Cr11Si5 (Pm-3m)

This crystal was built from Fe11Si5 (Pm-3m) by replacing Fe by Cr.

Structure relaxed by r2SCAN in our DFT code. Also run on that structure: LDA (VASP). Relaxed separately: the machine-learned potential MACE-MPA-0.

Computing times, on virtual CPUs of a shared AMD EPYC server
Method | k-points | One run
r2SCAN (our DFT code) | 6×6×6 | 2.1 min on 1 CPU
LDA (VASP) | 6×6×6 | not given
MS-PBEl (VASP) | 6×6×6 | not given
r2SCAN+rVV10 (our DFT code) | 6×6×6 | 68 s on 1 CPU
MACE-MPA-0 | n/a | under 1 s on 1 CPU
PBEsol+DMFT (w2dynamics) | 6×6×6 | not given
One run is the wall time to compute the 16-atom cell from scratch, at fixed geometry with those k-points, plus any analysis of its bands, orbitals and charges, which differs between methods. DMFT's k-points and times are for primitive cells, which can have fewer atoms, and one run covers its bands and all the iterations of its loop.

r2SCAN tends to overstate a metal's moments. The density of states is a broadened average over interpolated bands, and can be 20% or more from the value at the Fermi level itself. The spins were started parallel, and another order may lie lower.

Formation energy (eV/atom): MACE-MPA-0 gives −0.155
Spin moment per atom (μB): LDA gives 0.34
Volume per atom (Å³): MACE-MPA-0 gives 11.45
Bulk modulus (GPa): MACE-MPA-0 gives 194
Density of states within 0.4 eV of E_F (states/eV per atom): LDA gives 1.23

The hybrid HSE06 in our DFT code has no result, as its electronic state failed the program's own checks. The hybrid HISS in our DFT code has no result, as its electronic state failed the program's own checks. Dynamical mean-field theory (PBEsol+DMFT in w2dynamics; U = 4.5 eV and J = 0.7 eV on Cr d) describes the paramagnet at 600 K. Such results depend on U and J. The paramagnet is a metal whose quasiparticles are damped, so its mass enhancement is rough. It has a mass enhancement of 1.8 and unscreened d moments of up to 0.8 μB.

At 0 K, PBEsol in our DFT code finds no imaginary vibration at the zone centre.

The crystal is cubic, Pm-3m (No. 221), with a = 5.761 Å. Its sites are Si 1a (0, 0, 0), 1b (1/2, 1/2, 1/2), 3d (0, 0, 1/2); Cr 3c (0, 1/2, 1/2), 8g (0.248, 0.248, 0.248).